Relaxed structures: LiBiO3

One point defect at a time was put into LiBiO3: Bi vacancy; Li interstitial. The perfect cell has 40 atoms. Its lattice was held, and the atoms relaxed.

LiBiO3 (R-3), relaxed in r2SCAN+rVV10:
{"group": "R-3", "cell": {"a": 5.437, "c": 14.279}, "sites": [["Bi", "6c", 0, 0, 0.3488], ["Li", "6c", 0, 0, 0.1341], ["O", "18f", 0.0118, 0.3086, 0.2519]]}

A neutral Bi vacancy in LiBiO3 (R-3), 40-atom cell, spin-polarized, relaxed in r2SCAN:
{"group": "R3", "cell": {"a": 10.915, "c": 14.461}, "sites": [["Bi", "3a", 0, 0, 0.6504], ["Bi", "9b", 0.165, 0.8296, 0.6798], ["Bi", "9b", 0.1696, 0.3465, 0.9842], ["Li", "3a", 0, 0, 0.1573], ["Li", "3a", 0, 0, 0.8683], ["Li", "9b", 0.1627, 0.8207, 0.1996], ["Li", "9b", 0.167, 0.344, 0.4664], ["O", "9b", 0.0054, 0.3481, 0.7459], ["O", "9b", 0.0076, 0.853, 0.7457], ["O", "9b", 0.0171, 0.8216, 0.0813], ["O", "9b", 0.0182, 0.6737, 0.5851], ["O", "9b", 0.0211, 0.1799, 0.5848], ["O", "9b", 0.1469, 0.6861, 0.0913], ["O", "9b", 0.1534, 0.0011, 0.2406], ["O", "9b", 0.1568, 0.4817, 0.5873]]}

A neutral Bi vacancy in LiBiO3 (R-3), 40-atom cell, spin-polarized, relaxed in PBEsol:
{"group": "R3", "cell": {"a": 10.927, "c": 14.454}, "sites": [["Bi", "3a", 0, 0, 0.6497], ["Bi", "9b", 0.1631, 0.8279, 0.6799], ["Bi", "9b", 0.1689, 0.3498, 0.9821], ["Li", "3a", 0, 0, 0.1688], ["Li", "3a", 0, 0, 0.8699], ["Li", "9b", 0.1657, 0.8219, 0.1993], ["Li", "9b", 0.1686, 0.8268, 0.4653], ["O", "9b", 0.0025, 0.1612, 0.2364], ["O", "9b", 0.0034, 0.3431, 0.7457], ["O", "9b", 0.0064, 0.853, 0.7459], ["O", "9b", 0.0193, 0.8205, 0.0842], ["O", "9b", 0.02, 0.6734, 0.5838], ["O", "9b", 0.0238, 0.181, 0.5831], ["O", "9b", 0.1426, 0.6935, 0.092], ["O", "9b", 0.1609, 0.4854, 0.5902]]}

A neutral Bi vacancy in LiBiO3 (R-3), 40-atom cell, spin-polarized, relaxed in r2SCAN+rVV10:
{"group": "R3", "cell": {"a": 10.875, "c": 14.279}, "sites": [["Bi", "3a", 0, 0, 0.6493], ["Bi", "9b", 0.1654, 0.8297, 0.6811], ["Bi", "9b", 0.1705, 0.3474, 0.9832], ["Li", "3a", 0, 0, 0.1554], ["Li", "3a", 0, 0, 0.867], ["Li", "9b", 0.1637, 0.8217, 0.199], ["Li", "9b", 0.1661, 0.3433, 0.4677], ["O", "9b", 0.0006, 0.1522, 0.2401], ["O", "9b", 0.0051, 0.349, 0.7475], ["O", "9b", 0.0068, 0.8528, 0.7467], ["O", "9b", 0.0181, 0.8225, 0.0823], ["O", "9b", 0.0185, 0.675, 0.5841], ["O", "9b", 0.0203, 0.1807, 0.5844], ["O", "9b", 0.1484, 0.6838, 0.0907], ["O", "9b", 0.157, 0.482, 0.5867]]}
